Crystal record: Mg3Sn3S4Se2 (P2/m)

This crystal was derived from Pb3S2Se (P-3m1; itself made from PbS by substitution) by replacing Pb by Sn, then making a 1 + 1 superlattice of Sn and Mg (11-20) planes ({110} on the underlying cubic axes).

PBE: plane-wave DFT (VASP), gave the structure
MACE-MPA-0: machine-learned potential, relaxed for itself

Computing times, on virtual CPUs of a shared server
Method | k-points | One run
PBE (VASP) | 8×5×3 | 3.2 min on 2 CPUs
r2SCAN (VASP) | 8×5×3 | 4.3 min on 4 CPUs
HSE06 (VASP) | 4×3×2 | 5.2 min on 4 CPUs
MACE-MPA-0 | n/a | under 1 s on 1 CPU
One run is the wall time to compute the 12-atom cell from scratch, at fixed geometry with those k-points, plus any analysis of its bands, orbitals and charges, which differs between methods.

A machine-learned potential finds that this structure, once disturbed, distorts and gains at least 29 meV per atom. The density of states is a broadened average over interpolated bands, and can be 20% or more from the value at the Fermi level itself. The formation energy's elemental references include the S8 molecule.

The crystal is monoclinic (P2/m). Its primitive cell in extended XYZ format, in Å:
12
Lattice="0 0 -4.0128 -0.0009 -6.9332 0 -9.811 -0.0013 0" pbc="T T T"
S -6.502 -4.611 0
S -6.491 -1.153 -2.006
S -3.31 -2.323 0
S -3.321 -5.781 -2.006
Se 0 0 0
Se 0 -3.467 -2.006
Mg -8.071 -2.32 0
Mg -4.905 -0.001 0
Mg -1.741 -4.615 0
Sn -8.097 -5.773 -2.006
Sn -4.906 -3.467 -2.006
Sn -1.715 -1.162 -2.006

Property | PBE | MACE-MPA-0
Formation energy (eV/atom) | −0.776 | −0.776
Volume per atom (Å³) | 22.75 | 23.35
Bulk modulus (GPa) | n/a | 43
Density of states within 0.4 eV of E_F (states/eV per atom) | 0.08 | n/a

It has no band gap in PBE.

At 0 K, MACE-MPA-0 finds it unstable, with imaginary vibration at the zone centre (down to 91i cm⁻¹).